Relaxed structures: GeSi5

The amount of As in GeSi5 was varied, by putting it in place of one Si atom (next to 4 Si) in cells of 30, 12 and 6 atoms. In each cell the atoms and the lattice relaxed.

GeSi5 (Imm2), relaxed in PBEsol (GPAW):
{"group": "Imm2", "cell": {"a": 3.876, "b": 11.618, "c": 5.475}, "sites": [["Ge", "2b", 0, 0.5, 0.25], ["Si", "2a", 0, 0, 0.4927], ["Si", "4d", 0, 0.1671, 0.2499], ["Si", "4d", 0, 0.3307, 0.5038]]}

GeSi5 (Imm2), relaxed in vdW-DF-cx (Quantum ESPRESSO):
{"group": "Imm2", "cell": {"a": 3.874, "b": 11.615, "c": 5.473}, "sites": [["Ge", "2b", 0, 0.5, 0.25], ["Si", "2a", 0, 0, 0.4939], ["Si", "4d", 0, 0.167, 0.2499], ["Si", "4d", 0, 0.3312, 0.5031]]}

GeSi5 (Imm2), relaxed in SCAN (VASP):
{"group": "Imm2", "cell": {"a": 3.862, "b": 11.582, "c": 5.456}, "sites": [["Ge", "2b", 0, 0.5, 0.7501], ["Si", "2a", 0, 0, 0.5065], ["Si", "4d", 0, 0.167, 0.7501], ["Si", "4d", 0, 0.331, 0.4967]]}

As substituting for Si (next to 4 Si) in GeSi5 (Imm2), 4% As, relaxed in PBEsol (GPAW):
30
Lattice="-5.8225 -5.8117 -2.7381 5.8222 -5.8114 2.7382 -7.757 -0.0002 5.4635" pbc="T T T"
Ge -7.742 -5.804 -1.376
Ge -3.874 -5.832 -1.367
Si -1.939 -9.654 -0.028
Si -5.811 -5.813 0.041
Si -1.944 -1.969 -0.015
Si -1.947 -5.812 0.052
Si -5.83 -7.764 1.357
Si -1.922 -7.763 1.363
Si 1.951 -7.736 1.373
Si -5.809 -3.869 1.352
Si -1.941 -3.868 1.369
Si 1.942 -3.869 1.371
Si -7.761 -7.779 2.705
Si 0.011 -7.783 2.71
Si -3.878 -7.721 2.672
Si -7.702 -3.845 2.749
Si -3.88 -3.839 2.706
Si 0.001 -3.842 2.704
Si -3.879 -0.056 2.732
Si -7.767 -9.68 4.082
As -3.879 -9.68 4.101
Ge -7.767 -5.827 4.107
Ge -3.88 -5.798 4.111
Ge -0.01 -5.804 4.091
Si -3.881 -1.951 4.114
Si -7.767 -1.93 4.105
Si -5.823 -1.98 5.439
Si -5.881 -9.656 5.486
Si -5.821 -5.803 5.505
Si -1.938 -5.813 5.508

As substituting for Si (next to 4 Si) in GeSi5 (Imm2), 10% As, relaxed in PBEsol (GPAW):
12
Lattice="-1.9624 5.7907 2.758 1.9316 5.7778 -2.7522 -3.8816 0.0076 -5.5015" pbc="T T T"
Si -1.943 5.785 -5.456
Si -1.959 3.856 -4.126
Si -1.964 7.724 -4.145
Si -3.887 3.834 -2.776
Si -0.009 3.869 -2.822
Si -0.097 7.747 -2.733
Si -3.833 7.75 -2.737
As -0.01 1.935 -1.362
Ge -3.913 5.785 -1.368
Ge -0.001 5.782 -1.358
Si -0.014 9.636 -1.353
Si -1.959 5.746 0.009

As substituting for Si (next to 4 Si) in GeSi5 (Imm2), 20% As, relaxed in PBEsol (GPAW):
6
Lattice="-3.9272 0 0 0 -0.0288 5.4704 -1.9636 5.8354 -2.766" pbc="T T T"
Ge -3.927 5.822 -1.382
Si -1.964 1.961 0.028
Si -1.964 5.762 -0.016
Si -1.964 3.878 1.359
Si -3.927 3.885 2.635
As -3.927 1.939 4.091

As substituting for Si (next to 4 Si) in GeSi5 (Imm2), 20% As, relaxed in vdW-DF-cx (Quantum ESPRESSO):
6
Lattice="-3.9234 0 0 0 -0.0343 5.4803 -1.9617 5.8432 -2.7767" pbc="T T T"
Ge -3.923 5.828 -1.389
Si -1.962 1.956 0.039
Si -1.962 5.761 -0.03
Si -1.962 3.884 1.355
Si -3.923 3.896 2.635
As -3.923 1.937 4.094

As substituting for Si (next to 4 Si) in GeSi5 (Imm2), 20% As, relaxed in SCAN (VASP):
6
Lattice="-3.9091 0 0 0 -0.019 5.4505 -1.9546 5.8124 -2.7456" pbc="T T T"
Ge -3.909 5.802 -1.369
Si -1.955 1.957 0.035
Si -1.955 5.745 -0.012
Si -1.955 3.867 1.36
Si -3.909 3.883 2.637
As -3.909 1.934 4.08
